Relaxed structures: Hf4ZrS6Se4

One point defect at a time was put into Hf4ZrS6Se4: Se-on-S antisite (site 1 of 6); Se vacancy (site 4 of 4); Zr-on-Hf antisite (site 2 of 4). The perfect cell has 45 atoms. Its lattice was held, and the atoms relaxed.

Hf4ZrS6Se4 (P3m1), relaxed in r2SCAN+D3(BJ):
{"group": "P3m1", "cell": {"a": 3.686, "c": 30.031}, "sites": [["Hf", "1a", 0, 0, 0.2057], ["Hf", "1a", 0, 0, 0.3991], ["Hf", "1a", 0, 0, 0.6015], ["Hf", "1a", 0, 0, 0.803], ["S", "1b", "1/3", "2/3", 0.3522], ["S", "1b", "1/3", "2/3", 0.9486], ["S", "1c", "2/3", "1/3", 0.2519], ["S", "1c", "2/3", "1/3", 0.4461], ["S", "1c", "2/3", "1/3", 0.6477], ["S", "1c", "2/3", "1/3", 0.8492], ["Se", "1b", "1/3", "2/3", 0.1522], ["Se", "1b", "1/3", "2/3", 0.548], ["Se", "1b", "1/3", "2/3", 0.7495], ["Se", "1c", "2/3", "1/3", 0.0499], ["Zr", "1a", 0, 0, 0.9955]]}

Hf4ZrS6Se4 (P3m1), relaxed in rVV10:
{"group": "P3m1", "cell": {"a": 3.725, "c": 29.95}, "sites": [["Hf", "1a", 0, 0, 0.2063], ["Hf", "1a", 0, 0, 0.3991], ["Hf", "1a", 0, 0, 0.6016], ["Hf", "1a", 0, 0, 0.8031], ["S", "1b", "1/3", "2/3", 0.2531], ["S", "1b", "1/3", "2/3", 0.4468], ["S", "1b", "1/3", "2/3", 0.6484], ["S", "1b", "1/3", "2/3", 0.8499], ["S", "1c", "2/3", "1/3", 0.3514], ["S", "1c", "2/3", "1/3", 0.9478], ["Se", "1b", "1/3", "2/3", 0.0509], ["Se", "1c", "2/3", "1/3", 0.1515], ["Se", "1c", "2/3", "1/3", 0.5467], ["Se", "1c", "2/3", "1/3", 0.7483], ["Zr", "1a", 0, 0, 0.9951]]}

Hf4ZrS6Se4 (P3m1), relaxed in r2SCAN+D3(BJ)-ATM:
{"group": "P3m1", "cell": {"a": 3.69, "c": 30.239}, "sites": [["Hf", "1a", 0, 0, 0.2056], ["Hf", "1a", 0, 0, 0.3991], ["Hf", "1a", 0, 0, 0.6015], ["Hf", "1a", 0, 0, 0.803], ["S", "1b", "1/3", "2/3", 0.2514], ["S", "1b", "1/3", "2/3", 0.4458], ["S", "1b", "1/3", "2/3", 0.6473], ["S", "1b", "1/3", "2/3", 0.8488], ["S", "1c", "2/3", "1/3", 0.3525], ["S", "1c", "2/3", "1/3", 0.949], ["Se", "1b", "1/3", "2/3", 0.0495], ["Se", "1c", "2/3", "1/3", 0.1525], ["Se", "1c", "2/3", "1/3", 0.5484], ["Se", "1c", "2/3", "1/3", 0.7499], ["Zr", "1a", 0, 0, 0.9955]]}

A neutral Se-on-S antisite (site 1 of 6) in Hf4ZrS6Se4 (P3m1), 45-atom cell, relaxed in r2SCAN+D3(BJ):
{"group": "P31m", "cell": {"a": 6.384, "c": 30.031}, "sites": [["Hf", "3c", 0, 0.6632, 0.4007], ["Hf", "3c", 0, "2/3", 0.8032], ["Hf", "3c", 0, 0.6667, 0.6022], ["Hf", "3c", 0, 0.6667, 0.2046], ["S", "1a", 0, 0, 0.9481], ["S", "2b", "1/3", "2/3", 0.3535], ["S", "2b", "1/3", "2/3", 0.9481], ["S", "3c", 0, 0.3308, 0.4474], ["S", "3c", 0, "1/3", 0.8493], ["S", "3c", 0, 0.3333, 0.6484], ["S", "3c", 0, 0.3338, 0.2507], ["Se", "1a", 0, 0, 0.1511], ["Se", "1a", 0, 0, 0.3477], ["Se", "1a", 0, 0, 0.5488], ["Se", "1a", 0, 0, 0.7497], ["Se", "2b", "1/3", "2/3", 0.1511], ["Se", "2b", "1/3", "2/3", 0.5488], ["Se", "2b", "1/3", "2/3", 0.7497], ["Se", "3c", 0, "1/3", 0.0494], ["Zr", "3c", 0, "2/3", 0.995]]}

A neutral Se-on-S antisite (site 1 of 6) in Hf4ZrS6Se4 (P3m1), 45-atom cell, relaxed in rVV10:
{"group": "P31m", "cell": {"a": 6.451, "c": 29.95}, "sites": [["Hf", "3c", 0, 0.3333, 0.205], ["Hf", "3c", 0, 0.3333, 0.6024], ["Hf", "3c", 0, "1/3", 0.8034], ["Hf", "3c", 0, 0.3369, 0.4007], ["S", "1a", 0, 0, 0.9473], ["S", "2b", "1/3", "2/3", 0.3527], ["S", "2b", "1/3", "2/3", 0.9473], ["S", "3c", 0, 0.6662, 0.2517], ["S", "3c", 0, 0.6667, 0.6492], ["S", "3c", 0, 0.6667, 0.8501], ["S", "3c", 0, 0.6694, 0.4482], ["Se", "1a", 0, 0, 0.1502], ["Se", "1a", 0, 0, 0.3466], ["Se", "1a", 0, 0, 0.5476], ["Se", "1a", 0, 0, 0.7486], ["Se", "2b", "1/3", "2/3", 0.1502], ["Se", "2b", "1/3", "2/3", 0.5476], ["Se", "2b", "1/3", "2/3", 0.7486], ["Se", "3c", 0, 0.6667, 0.0503], ["Zr", "3c", 0, 0.3333, 0.9946]]}

A neutral Se-on-S antisite (site 1 of 6) in Hf4ZrS6Se4 (P3m1), 45-atom cell, relaxed in r2SCAN+D3(BJ)-ATM:
{"group": "P31m", "cell": {"a": 6.391, "c": 30.239}, "sites": [["Hf", "3c", 0, 0.3333, 0.2045], ["Hf", "3c", 0, 0.3333, 0.6022], ["Hf", "3c", 0, "1/3", 0.8031], ["Hf", "3c", 0, 0.3367, 0.4007], ["S", "1a", 0, 0, 0.9485], ["S", "2b", "1/3", "2/3", 0.3539], ["S", "2b", "1/3", "2/3", 0.9485], ["S", "3c", 0, 0.6663, 0.2503], ["S", "3c", 0, 0.6667, 0.6481], ["S", "3c", 0, "2/3", 0.8489], ["S", "3c", 0, 0.6692, 0.4471], ["Se", "1a", 0, 0, 0.1514], ["Se", "1a", 0, 0, 0.3481], ["Se", "1a", 0, 0, 0.5492], ["Se", "1a", 0, 0, 0.75], ["Se", "2b", "1/3", "2/3", 0.1514], ["Se", "2b", "1/3", "2/3", 0.5491], ["Se", "2b", "1/3", "2/3", 0.75], ["Se", "3c", 0, "2/3", 0.049], ["Zr", "3c", 0, "1/3", 0.995]]}

A neutral Se vacancy (site 4 of 4) in Hf4ZrS6Se4 (P3m1), 45-atom cell, relaxed in r2SCAN+D3(BJ):
{"group": "P31m", "cell": {"a": 6.384, "c": 30.031}, "sites": [["Hf", "3c", 0, 0.6134, 0.8065], ["Hf", "3c", 0, 0.6666, 0.6015], ["Hf", "3c", 0, 0.6667, 0.2055], ["Hf", "3c", 0, 0.6667, 0.3991], ["S", "1a", 0, 0, 0.3522], ["S", "1a", 0, 0, 0.9482], ["S", "2b", "1/3", "2/3", 0.3522], ["S", "2b", "1/3", "2/3", 0.9478], ["S", "3c", 0, 0.2964, 0.8484], ["S", "3c", 0, 0.333, 0.648], ["S", "3c", 0, 0.3333, 0.2517], ["S", "3c", 0, 0.3333, 0.4462], ["Se", "1a", 0, 0, 0.152], ["Se", "1a", 0, 0, 0.5482], ["Se", "2b", "1/3", "2/3", 0.152], ["Se", "2b", "1/3", "2/3", 0.5481], ["Se", "2b", "1/3", "2/3", 0.7483], ["Se", "3c", 0, 0.3334, 0.0495], ["Zr", "3c", 0, 0.6665, 0.9952]]}

A neutral Se vacancy (site 4 of 4) in Hf4ZrS6Se4 (P3m1), 45-atom cell, relaxed in rVV10:
{"group": "P31m", "cell": {"a": 6.451, "c": 29.95}, "sites": [["Hf", "3c", 0, "1/3", 0.3991], ["Hf", "3c", 0, 0.3333, 0.206], ["Hf", "3c", 0, 0.3334, 0.6017], ["Hf", "3c", 0, 0.3862, 0.8063], ["S", "1a", 0, 0, 0.3514], ["S", "1a", 0, 0, 0.9473], ["S", "2b", "1/3", "2/3", 0.3514], ["S", "2b", "1/3", "2/3", 0.9469], ["S", "3c", 0, 0.6667, 0.2528], ["S", "3c", 0, 0.6667, 0.4469], ["S", "3c", 0, 0.6671, 0.6489], ["S", "3c", 0, 0.703, 0.849], ["Se", "1a", 0, 0, 0.1511], ["Se", "1a", 0, 0, 0.5471], ["Se", "2b", "1/3", "2/3", 0.1511], ["Se", "2b", "1/3", "2/3", 0.5471], ["Se", "2b", "1/3", "2/3", 0.7469], ["Se", "3c", 0, 0.6667, 0.0504], ["Zr", "3c", 0, 0.3336, 0.9948]]}

A neutral Se vacancy (site 4 of 4) in Hf4ZrS6Se4 (P3m1), 45-atom cell, relaxed in r2SCAN+D3(BJ)-ATM:
{"group": "P31m", "cell": {"a": 6.391, "c": 30.239}, "sites": [["Hf", "3c", 0, "1/3", 0.3991], ["Hf", "3c", 0, 0.3333, 0.2054], ["Hf", "3c", 0, 0.3334, 0.6015], ["Hf", "3c", 0, 0.3867, 0.8067], ["S", "1a", 0, 0, 0.3525], ["S", "1a", 0, 0, 0.9485], ["S", "2b", "1/3", "2/3", 0.3525], ["S", "2b", "1/3", "2/3", 0.9482], ["S", "3c", 0, 0.6667, 0.2512], ["S", "3c", 0, 0.6667, 0.4458], ["S", "3c", 0, 0.6669, 0.6476], ["S", "3c", 0, 0.7037, 0.8482], ["Se", "1a", 0, 0, 0.1523], ["Se", "1a", 0, 0, 0.5485], ["Se", "2b", "1/3", "2/3", 0.1523], ["Se", "2b", "1/3", "2/3", 0.5485], ["Se", "2b", "1/3", "2/3", 0.7489], ["Se", "3c", 0, 0.6666, 0.0491], ["Zr", "3c", 0, 0.3335, 0.9952]]}

A neutral Zr-on-Hf antisite (site 2 of 4) in Hf4ZrS6Se4 (P3m1), 45-atom cell, relaxed in r2SCAN+D3(BJ):
{"group": "P31m", "cell": {"a": 6.384, "c": 30.031}, "sites": [["Hf", "1a", 0, 0, 0.2058], ["Hf", "1a", 0, 0, 0.6014], ["Hf", "1a", 0, 0, 0.8029], ["Hf", "2b", "1/3", "2/3", 0.2058], ["Hf", "2b", "1/3", "2/3", 0.3992], ["Hf", "2b", "1/3", "2/3", 0.6014], ["Hf", "2b", "1/3", "2/3", 0.8029], ["S", "3c", 0, 0.3333, 0.9486], ["S", "3c", 0, 0.3361, 0.352], ["S", "3c", 0, 0.6638, 0.4464], ["S", "3c", 0, 0.6666, 0.6476], ["S", "3c", 0, 0.6667, 0.8491], ["S", "3c", 0, 0.6667, 0.252], ["Se", "3c", 0, 0.3333, 0.5479], ["Se", "3c", 0, "1/3", 0.7494], ["Se", "3c", 0, 0.3333, 0.1523], ["Se", "3c", 0, 0.6667, 0.0499], ["Zr", "1a", 0, 0, 0.3992], ["Zr", "1a", 0, 0, 0.9955], ["Zr", "2b", "1/3", "2/3", 0.9955]]}

A neutral Zr-on-Hf antisite (site 2 of 4) in Hf4ZrS6Se4 (P3m1), 45-atom cell, relaxed in rVV10:
{"group": "P31m", "cell": {"a": 6.451, "c": 29.95}, "sites": [["Hf", "1a", 0, 0, 0.2063], ["Hf", "1a", 0, 0, 0.6016], ["Hf", "1a", 0, 0, 0.8032], ["Hf", "2b", "1/3", "2/3", 0.2063], ["Hf", "2b", "1/3", "2/3", 0.3991], ["Hf", "2b", "1/3", "2/3", 0.6016], ["Hf", "2b", "1/3", "2/3", 0.8032], ["S", "3c", 0, 0.3333, 0.253], ["S", "3c", 0, "1/3", 0.8499], ["S", "3c", 0, 0.3333, 0.6484], ["S", "3c", 0, 0.3358, 0.4471], ["S", "3c", 0, 0.6642, 0.3512], ["S", "3c", 0, 0.6667, 0.9478], ["Se", "3c", 0, 0.3333, 0.0508], ["Se", "3c", 0, 0.6667, 0.1514], ["Se", "3c", 0, "2/3", 0.7484], ["Se", "3c", 0, 0.6667, 0.5468], ["Zr", "1a", 0, 0, 0.3992], ["Zr", "1a", 0, 0, 0.9951], ["Zr", "2b", "1/3", "2/3", 0.9951]]}

A neutral Zr-on-Hf antisite (site 2 of 4) in Hf4ZrS6Se4 (P3m1), 45-atom cell, relaxed in r2SCAN+D3(BJ)-ATM:
{"group": "P31m", "cell": {"a": 6.391, "c": 30.239}, "sites": [["Hf", "1a", 0, 0, 0.2059], ["Hf", "1a", 0, 0, 0.6014], ["Hf", "1a", 0, 0, 0.8029], ["Hf", "2b", "1/3", "2/3", 0.2059], ["Hf", "2b", "1/3", "2/3", 0.3992], ["Hf", "2b", "1/3", "2/3", 0.6013], ["Hf", "2b", "1/3", "2/3", 0.8029], ["S", "3c", 0, 0.3333, 0.2517], ["S", "3c", 0, "1/3", 0.8487], ["S", "3c", 0, 0.3333, 0.6472], ["S", "3c", 0, 0.3362, 0.4461], ["S", "3c", 0, 0.6639, 0.3523], ["S", "3c", 0, 0.6667, 0.949], ["Se", "3c", 0, 0.3333, 0.0495], ["Se", "3c", 0, 0.6667, 0.1527], ["Se", "3c", 0, "2/3", 0.7497], ["Se", "3c", 0, 0.6667, 0.5482], ["Zr", "1a", 0, 0, 0.3993], ["Zr", "1a", 0, 0, 0.9955], ["Zr", "2b", "1/3", "2/3", 0.9955]]}
